LaLu2AlO6 (R3)

LaLu2AlO6 was modelled from LaY2AlO6 (R3; itself made from Y2O3 by substitution) by replacing Y by Lu.

Method
Structure relaxed by r2SCAN in the program VASP. Also run on that structure: the hybrid HSE06@PBE (GPAW). Relaxed separately: PBEsol (VASP) and the machine-learned potential SevenNet-0.

Computing times, on virtual CPUs of a shared server
Method | k-points | One run
r2SCAN (VASP) | 6×6×6 | not given
PBEsol (VASP) | 6×6×6 | not given
mBJ (VASP) | 6×6×6 | not given
HSE06@PBE (GPAW) | 3×3×3 | 4.8 min on 4 CPUs
SevenNet-0 | n/a | under 1 s on 1 CPU
One run is the wall time to compute the 10-atom cell from scratch, at fixed geometry with those k-points, plus any analysis of its bands, orbitals and charges, which differs between methods.

In r2SCAN, the valence edge lies off the points of symmetry and was only roughly located, which at times puts the hole mass 10% or more off.

Structure
The crystal is trigonal, R3 (No. 146, hexagonal axes), with a = 5.560 Å, c = 14.727 Å. Its sites are O 9b (0.0146, 0.6480, 0.0751), 9b (0.0322, 0.2839, 0.2544); Al 3a (0, 0, 0.3457); Lu 3a (0, 0, 0.6524), 3a (0, 0, 0.1365); La 3a (0, 0, 0.8769). La has 6 O at 2.28 to 2.72 Å; Lu has 6 O at 2.16 to 2.29 Å; Al has 6 O at 1.95 to 2.01 Å.

Properties
Band gap (eV): r2SCAN gives 4.47, HSE06@PBE gives 5.86, PBEsol gives 3.85
Formation energy (eV/atom): r2SCAN gives −3.567, PBEsol gives −3.334, SevenNet-0 gives −3.360
Volume per atom (Å³): r2SCAN gives 13.14, PBEsol gives 12.98, SevenNet-0 gives 13.26
Bulk modulus (GPa): SevenNet-0 gives 152
Harmonic-mean electron mass (m_e): r2SCAN gives 0.567, PBEsol gives 0.488
Harmonic-mean hole mass (m_e): r2SCAN gives 2.55, PBEsol gives 2.52

In r2SCAN the gap is indirect; the valence edge is mainly O p.

Stability
At 0 K, SevenNet-0 finds no imaginary vibration in a supercell of 80 atoms.